Relaxed structures: In2TaNbO8

In In2TaNbO8, every In atom was replaced by Al, Sc or Y. Each began in the structure of In2TaNbO8, and the atoms and the lattice relaxed within its symmetry.

In2TaNbO8 (P2), relaxed in OFR2 (VASP):
{"group": "P2", "cell": {"a": 4.849, "b": 5.801, "c": 5.157, "beta": 91.15}, "sites": [["In", "1a", 0, 0.8217, 0], ["In", "1b", 0, 0.181, 0.5], ["Nb", "1d", 0.5, 0.6772, 0.5], ["O", "2e", 0.2401, 0.8804, 0.3499], ["O", "2e", 0.2408, 0.1173, 0.8483], ["O", "2e", 0.2845, 0.398, 0.3123], ["O", "2e", 0.2854, 0.6012, 0.8128], ["Ta", "1c", 0.5, 0.3262, 0]]}

Al2TaNbO8 (P2), relaxed in r2SCAN (VASP):
{"group": "P2", "cell": {"a": 4.532, "b": 5.453, "c": 4.877, "beta": 91.63}, "sites": [["Al", "1a", 0, 0.8431, 0], ["Al", "1b", 0, 0.1539, 0.5], ["Nb", "1c", 0.5, 0.3107, 0], ["O", "2e", 0.2216, 0.1115, 0.1788], ["O", "2e", 0.2235, 0.8914, 0.6787], ["O", "2e", 0.2654, 0.6195, 0.1624], ["O", "2e", 0.267, 0.3819, 0.6625], ["Ta", "1d", 0.5, 0.6835, 0.5]]}

Sc2TaNbO8 (P2), relaxed in r2SCAN (VASP):
{"group": "P2", "cell": {"a": 4.822, "b": 5.699, "c": 5.114, "beta": 91.29}, "sites": [["Nb", "1d", 0.5, 0.6821, 0.5], ["O", "2e", 0.2358, 0.8837, 0.3446], ["O", "2e", 0.2364, 0.1141, 0.8439], ["O", "2e", 0.2813, 0.3929, 0.3132], ["O", "2e", 0.2831, 0.6055, 0.8136], ["Sc", "1a", 0, 0.8224, 0], ["Sc", "1b", 0, 0.1812, 0.5], ["Ta", "1c", 0.5, 0.3218, 0]]}

Y2TaNbO8 (P2), relaxed in r2SCAN (VASP):
{"group": "P2", "cell": {"a": 5.115, "b": 5.447, "c": 5.311, "beta": 96.14}, "sites": [["Nb", "1d", 0.5, 0.7013, 0.5], ["O", "2e", 0.2512, 0.9176, 0.3482], ["O", "2e", 0.2528, 0.0804, 0.8464], ["O", "2e", 0.2636, 0.4381, 0.2364], ["O", "2e", 0.2685, 0.5609, 0.7381], ["Ta", "1c", 0.5, 0.3034, 0], ["Y", "1a", 0, 0.7634, 0], ["Y", "1b", 0, 0.238, 0.5]]}

Y2TaNbO8 (P2), relaxed in OFR2 (VASP):
{"group": "P2", "cell": {"a": 5.099, "b": 5.412, "c": 5.289, "beta": 96.32}, "sites": [["Nb", "1d", 0.5, 0.7017, 0.5], ["O", "2e", 0.2505, 0.9205, 0.3477], ["O", "2e", 0.2519, 0.0773, 0.8458], ["O", "2e", 0.262, 0.4399, 0.2353], ["O", "2e", 0.2671, 0.5591, 0.7368], ["Ta", "1c", 0.5, 0.3032, 0], ["Y", "1a", 0, 0.7627, 0], ["Y", "1b", 0, 0.2388, 0.5]]}

Y2TaNbO8 (P2), held on the lattice of In2TaNbO8, relaxed in r2SCAN (VASP):
{"group": "P2", "cell": {"a": 4.855, "b": 5.807, "c": 5.17, "beta": 91.18}, "sites": [["Nb", "1d", 0.5, 0.6932, 0.5], ["O", "2e", 0.2505, 0.8978, 0.3482], ["O", "2e", 0.2522, 0.1003, 0.8468], ["O", "2e", 0.2655, 0.4284, 0.2679], ["O", "2e", 0.2711, 0.5716, 0.7693], ["Ta", "1c", 0.5, 0.3104, 0], ["Y", "1a", 0, 0.7862, 0], ["Y", "1b", 0, 0.214, 0.5]]}

Y2TaNbO8 (P2), held on the lattice of In2TaNbO8, relaxed in PBEsol (VASP):
{"group": "P2", "cell": {"a": 4.845, "b": 5.802, "c": 5.159, "beta": 91.15}, "sites": [["Nb", "1d", 0.5, 0.6909, 0.5], ["O", "2e", 0.2495, 0.8966, 0.3492], ["O", "2e", 0.2506, 0.1012, 0.8478], ["O", "2e", 0.2662, 0.4279, 0.272], ["O", "2e", 0.2717, 0.5724, 0.7731], ["Ta", "1c", 0.5, 0.3127, 0], ["Y", "1a", 0, 0.7887, 0], ["Y", "1b", 0, 0.2114, 0.5]]}
